Trigonal LaPtGaO6 from first principles

LaPtGaO6 was derived from LaPtAlO6 (P312) by replacing Al by Ga.

VASP relaxed the cell in r2SCAN, with PBE PAW potentials (O, Ga_d, La, Pt), a 520 eV cutoff, Gaussian smearing of 0.1 eV. That geometry also served for RPA@r2SCAN (VASP). A copy was also relaxed with the machine-learned potential MACE-MPA-0.

Computing times, on virtual CPUs of a shared Intel Xeon server
Method | k-points | One run
r2SCAN (VASP) | 7×7×6 | 4 min on 1 CPU
MS2 (VASP) | 7×7×6 | 4.7 min on 1 CPU
OFR2 (VASP) | 7×7×6 | 1.7 min on 8 CPUs
RPA@r2SCAN (VASP) | n/a | 2.2 h on 16 CPUs
MACE-MPA-0 | n/a | under 1 s on 1 CPU
One run is the wall time to compute the 9-atom cell from scratch, at fixed geometry with those k-points, plus any analysis of its bands, orbitals and charges, which differs between methods. The RPA's time for a cell covers about twenty starts of its program, on the primitive cell and several k-meshes, which count as one run.

The RPA's numerical error is about 5 meV per atom in a crystal with a clear gap and 15 in one without, or at times three times that, so it doesn't resolve smaller differences. The density of states is a broadened average over interpolated bands, and can be 20% or more from the value at the Fermi level itself.

Formation energy (eV/atom): r2SCAN gives −1.778, RPA@r2SCAN gives −1.644, MACE-MPA-0 gives −1.764
Volume per atom (Å³): r2SCAN gives 13.37, MACE-MPA-0 gives 13.64
Bulk modulus (GPa): MACE-MPA-0 gives 123
Density of states at E_F (states/eV per atom): r2SCAN gives 0.88

It has no band gap in r2SCAN, and the states at the Fermi level are mainly O p and Pt d. The hybrid HSE06 in the program VASP has no result, as it failed a test of convergence.

At 0 K, MACE-MPA-0 finds no imaginary vibration in a supercell of 72 atoms.

Trigonal, P312 (No. 149), with a = 5.180 Å, c = 5.179 Å
O 6l (0.0044, 0.3691, 0.292)
Ga 1f (2/3, 1/3, 1/2)
La 1a (0, 0, 0)
Pt 1d (1/3, 2/3, 1/2)